Computed properties of Hf4TiSnSiGeO16 (Pmmm)

This crystal was modelled from Hf2SnSiO8 (Immm; itself made from SnO2 by substitution) by replacing 50% of the Si by Ge in an ordered pattern, then replacing 50% of the Sn by Ti in an ordered pattern.

Structure relaxed by PBE in the program GPAW. Also run on that structure: the hybrid HSE06 (VASP). Relaxed separately: the machine-learned potential MACE-MPA-0.

Computing times, on virtual CPUs of a shared server
Method | k-points | One run
PBE (GPAW) | 3×3×3 | 5.2 min on 8 CPUs
r2SCAN (VASP) | 3×3×3 | not given
HSE06 (VASP) | 2×2×2 | not given
MACE-MPA-0 | n/a | 1.1 s on 1 CPU
One run is the wall time to compute the 24-atom cell from scratch, at fixed geometry with those k-points, plus any analysis of its bands, orbitals and charges, which differs between methods.

A machine-learned potential finds that this structure, once disturbed, distorts and gains at least 5 meV per atom.

The crystal is orthorhombic (Pmmm). Its primitive cell in extended XYZ format, in Å:
24
Lattice="0 -6.2263 0 0 0 6.7069 -6.651 0 0" pbc="T T T"
O -1.379 0 0
O -4.651 -3.113 3.353
O -5.272 0 0
O -2 -3.113 3.353
O -3.325 -4.534 1.207
O 0 -1.444 4.622
O -3.325 -4.534 5.5
O 0 -1.444 2.085
O -1.414 -3.113 0
O -4.697 0 3.353
O -1.954 0 3.353
O -5.237 -3.113 0
O 0 -4.783 4.622
O -3.325 -1.692 1.207
O 0 -4.783 2.085
O -3.325 -1.692 5.5
Ge 0 0 3.353
Si -3.325 -3.113 0
Ti -3.325 0 0
Sn 0 -3.113 3.353
Hf 0 -1.559 0
Hf -3.325 -4.671 3.353
Hf 0 -4.667 0
Hf -3.325 -1.555 3.353

Property | PBE | HSE06 | MACE-MPA-0
Band gap (eV) | 1.73 | 3.33 | n/a
Formation energy (eV/atom) | −2.733 | n/a | −2.961
Volume per atom (Å³) | 11.57 | n/a | 11.44
Bulk modulus (GPa) | n/a | n/a | 200

In PBE the gap is direct in this ordered cell; the valence edge is mainly O p; the conduction edge is mainly Ti d.

At 0 K, MACE-MPA-0 finds it unstable, with imaginary vibration at the zone centre (down to 106i cm⁻¹).